Monoclinic AgNi3In from first principles

This crystal was built from AgCu3In (P-1) by replacing Cu by Ni.

How was it computed?
Structure relaxed by PBEsol in the program VASP. Also run on that structure: TM (VASP) and r2SCAN (GPAW). Relaxed separately: the machine-learned potential SevenNet-0.

Computing times, on virtual CPUs of a shared Intel Xeon server
Method | k-points | One run
PBEsol (VASP) | 7×7×5 | not given
TM (VASP) | 7×7×5 | not given
r2SCAN (GPAW) | 7×7×5 | 46 min on 8 CPUs
SevenNet-0 | n/a | under 1 s on 1 CPU
One run is the wall time to compute the 10-atom cell from scratch, at fixed geometry with those k-points, plus any analysis of its bands, orbitals and charges, which differs between methods.

TM is Tao and Mo's meta-GGA, which comes from an expansion of the density matrix. The density of states is a broadened average over interpolated bands, and can be 20% or more from the value at the Fermi level itself. The spins were started parallel, and another order may lie lower.

Where are the atoms?
The crystal is monoclinic (C2/m). Its primitive cell in extended XYZ format, in Å:
10
Lattice="4.6568 -0.0297 -0.0084 0.0313 4.8966 0.0605 1.4213 2.3655 6.0049" pbc="T T T"
Ni 0 0 0
Ni 2.328 -0.015 -0.004
Ni 1.176 1.208 1.805
Ni 4.933 6.025 4.252
Ni 1.192 3.63 1.835
Ni 4.918 3.603 4.222
Ag 2.597 4.815 5.314
Ag 3.512 2.417 0.743
In 2.565 2.387 3.68
In 3.544 4.846 2.377

What does the calculation predict?
Property | Method and value
Formation energy (eV/atom) | PBEsol gives 0.054, SevenNet-0 gives 0.038
Spin moment per atom (μB) | PBEsol gives 0.00, TM gives 0.13, r2SCAN gives 0.19
Volume per atom (Å³) | PBEsol gives 13.63, SevenNet-0 gives 14.34
Bulk modulus (GPa) | SevenNet-0 gives 122
Density of states within 0.4 eV of E_F (states/eV per atom) | PBEsol gives 1.04, TM gives 0.96, r2SCAN gives 0.84

It has no band gap in PBEsol, and the states at the Fermi level are mainly Ni d.

What is known of its stability?
At 0 K, SevenNet-0 finds no imaginary vibration in a supercell of 80 atoms. In PBEsol it is unstable against its elements.